Trigonal Ir3RhCo6 from first principles

The starting structure is that of Co (P6_3/mmc), with 1/10 of the Co replaced by Rh and 3/10 of the Co replaced by Ir in one ordered arrangement.

Method
Our DFT code relaxed the cell in PBEsol, with our DFT code's soft PAW datasets, plane waves to 420 eV, Gaussian smearing of 0.1 eV. That geometry also served for the hybrid HSEsol (our DFT code). A copy was also relaxed with the machine-learned potential MACE-MPA-0.

Computing times, on virtual CPUs of a shared AMD EPYC server
Method | k-points | One run
PBEsol (our DFT code) | 13×13×2 | 49 s on 4 CPUs
r2SCAN (VASP) | 13×13×2 | not given
mTASK (VASP) | 13×13×2 | not given
HSEsol (our DFT code) | 12×12×2 | 1.8 min on 16 CPUs
HSE06 (our DFT code) | 12×12×2 | 1.7 min on 16 CPUs
MACE-MPA-0 | n/a | under 1 s on 1 CPU
PBEsol+DMFT (w2dynamics) | 20×20×2 | not given
One run is the wall time to compute the 10-atom cell from scratch, at fixed geometry with those k-points, plus any analysis of its bands, orbitals and charges, which differs between methods. DMFT's k-points and times are for primitive cells, which can have fewer atoms, and one run covers its bands and all the iterations of its loop.

HSEsol tends to make a metal's bands too wide and its moments too large, so a GGA is often nearer to measurement. HSEsol is HSE06's screened hybrid on PBEsol in place of PBE. The density of states is a broadened average over interpolated bands, and can be 20% or more from the value at the Fermi level itself. Bulk Ir3RhCo6 was computed with parallel spins. At its relaxed geometry under PBEsol, the lower of two antiparallel starts ends within 15 meV per magnetic atom, so the true order is left open.

Structure
The crystal is trigonal (P3m1). Its primitive cell in POSCAR format:
Ir3RhCo6
1.0
2.6174 0 0
-1.3087 2.2667 0
0 0 20.3668
Co Rh Ir
6 1 3
Direct
0.3333 0.6667 0.0452
0.3333 0.6667 0.2483
0.3333 0.6667 0.4524
0.6667 0.3333 0.545
0.3333 0.6667 0.8578
0.6667 0.3333 0.9512
0.3333 0.6667 0.6465
0.6667 0.3333 0.1473
0.6667 0.3333 0.3495
0.6667 0.3333 0.7569

Properties
Formation energy (eV/atom): PBEsol gives 0.069, MACE-MPA-0 gives 0.048
Spin moment per atom (μB): PBEsol gives 1.01, HSEsol gives 1.34
Volume per atom (Å³): PBEsol gives 12.08, MACE-MPA-0 gives 12.61
Bulk modulus (GPa): MACE-MPA-0 gives 263
Density of states at E_F (states/eV per atom): PBEsol gives 1.19, HSEsol gives 0.40

It has no band gap in PBEsol, and the states at the Fermi level are mainly Co d and Ir d. It has none in HSEsol either. Dynamical mean-field theory (PBEsol+DMFT in w2dynamics; U = 7.3 eV and J = 0.88 eV on Co d; U = 4.5 eV and J = 0.67 eV on Rh d) describes the paramagnet at 600 K. Such results depend on U and J. The paramagnet is a Fermi liquid. It has a mass enhancement of 2.1 and unscreened d moments of up to 0.9 μB.

Stability
At 0 K, MACE-MPA-0 finds no imaginary vibration at the zone centre. In PBEsol it is unstable against its elements.